LiSe5S3 (P1)

LiSe5S3 was built from LiO8 (C2/m) by replacing O by Se, then replacing 37.5% of the Se by S in an ordered pattern.

rVV10: plane-wave DFT (our DFT code), gave the structure
HSE06+D3(BJ): hybrid DFT (VASP), at the rVV10 geometry

Computing times, on virtual CPUs of a shared AMD EPYC server
Method | k-points | One run
rVV10 (our DFT code) | 5×5×6 | 99 s on 1 CPU
HSE06+D3(BJ) (VASP) | 6×6×6 | not given
One run is the wall time to compute the 9-atom cell from scratch, at fixed geometry with those k-points, plus any analysis of its bands, orbitals and charges, which differs between methods. HSE06+D3(BJ) (VASP) takes its exact exchange from every second k-point along each axis.

The formation energy's elemental references include the S8 molecule. HSE06+D3(BJ) tends to make a metal's bands too wide and its moments too large, so a GGA is often nearer to measurement. The density of states is a broadened average over interpolated bands, and can be 20% or more from the value at the Fermi level itself. The geometry comes from the rVV10 functional, which tends to make lattice constants too large, by up to about 3%. A review of the runs doubts the density of states and volume per atom from BEEF-vdW (VASP), as this method may have relaxed the cell to another structure than the given one.

The crystal is triclinic (P1). Its primitive cell in POSCAR format:
LiSe5S3
1.0
5.2836 -4.228 0.0483
5.2225 4.1466 0.0367
-2.0773 0.0086 4.9664
Li S Se
1 3 5
Direct
0.0302 0.0022 0.9918
0.297 0.2212 0.2982
0.6189 0.7059 0.3025
0.2507 0.7588 0.6937
0.6855 0.7896 0.719
0.3605 0.2991 0.7151
0.8453 0.3187 0.7282
0.1623 0.6779 0.2733
0.7497 0.2266 0.2782

At 0 K, rVV10 finds no imaginary vibration at the zone centre. Its rVV10 energy of mixing from LiSe8 and LiS8 in the C2/m structure is +15 meV/atom.

Formation energy (eV/atom): rVV10 gives −0.145
Volume per atom (Å³): rVV10 gives 24.36
Bulk modulus (GPa): rVV10 gives 26
Density of states within 0.4 eV of E_F (states/eV per atom): rVV10 gives 0.29, HSE06+D3(BJ) gives 0.22

It has no band gap in rVV10, and the states at the Fermi level are mainly Se p and S p. It has none in HSE06+D3(BJ) either. Local-orbital LDA in the program SIESTA disagrees on the volume per atom, giving 21.57 Å³. BEEF-vdW in the program VASP disagrees on the volume per atom, giving 26.50 Å³. r2SCAN+D3(BJ) in our DFT code has no result, as its relaxation didn't settle in 14 steps. The hybrid HSE06+D3(BJ) in our DFT code has no result, as its relaxation didn't settle in 14 steps.